Li12Ta3BiO16 (R3m)

Li12Ta3BiO16 was modelled from Li3NbO4 (I-43m) by replacing Nb by Bi, then replacing 75% of the Bi by Ta in an ordered pattern.

HSE06: hybrid DFT (our DFT code), gave the structure
r2SCAN: meta-GGA DFT (our DFT code), relaxed for itself
MACE-MPA-0: machine-learned potential, relaxed for itself

Computing times, on virtual CPUs of a shared AMD EPYC server
Method | k-points | One run
HSE06 (our DFT code) | 4×4×4 | 98 s on 4 CPUs
r2SCAN (our DFT code) | 4×4×4 | 75 s on 1 CPU
SCAN (VASP) | 4×4×4 | not given
TASK (VASP) | 4×4×4 | not given
PBEsol0 (our DFT code) | 2×2×2 | 58 s on 1 CPU
MACE-MPA-0 | n/a | under 1 s on 1 CPU
One run is the wall time to compute the 32-atom cell from scratch, at fixed geometry with those k-points, plus any analysis of its bands, orbitals and charges, which differs between methods.

Spin-orbit coupling is left out of the properties listed below, though the crystal holds Bi.

{"space_group": "R3m (No. 160, hexagonal axes)", "abc_angstrom": [11.952, 11.952, 7.383], "angles": [90, 90, 120], "sites": [["Li", "9b", 0.0917, 0.1833, 0.429], ["Li", "18c", 0.414, 0.0662, 0.0636], ["Li", "9b", 0.1718, 0.3435, 0.1017], ["O", "3a", 0, 0, 0.2208], ["O", "9b", 0.5153, 0.2576, 0.2648], ["O", "9b", 0.5061, 0.0122, 0.2587], ["O", "18c", 0.2432, 0.0021, 0.2411], ["O", "9b", 0.167, 0.0835, 0.5887], ["Bi", "3a", 0, 0, 0.7284], ["Ta", "9b", 0.188, 0.094, 0.0977]]}

Property | Method and value
Band gap (eV) | HSE06 gives 4.35, r2SCAN gives 3.09
Formation energy (eV/atom) | HSE06 gives −2.309, r2SCAN gives −2.442, MACE-MPA-0 gives −2.394
Volume per atom (Å³) | HSE06 gives 9.51, r2SCAN gives 9.52, MACE-MPA-0 gives 10.02
Bulk modulus (GPa) | MACE-MPA-0 gives 95
Harmonic-mean electron mass (m_e) | HSE06 gives 1.770, r2SCAN gives 1.915
Harmonic-mean hole mass (m_e) | HSE06 gives 2.50

In HSE06 the gap is indirect.

At 0 K, MACE-MPA-0 finds no imaginary vibration at the zone centre.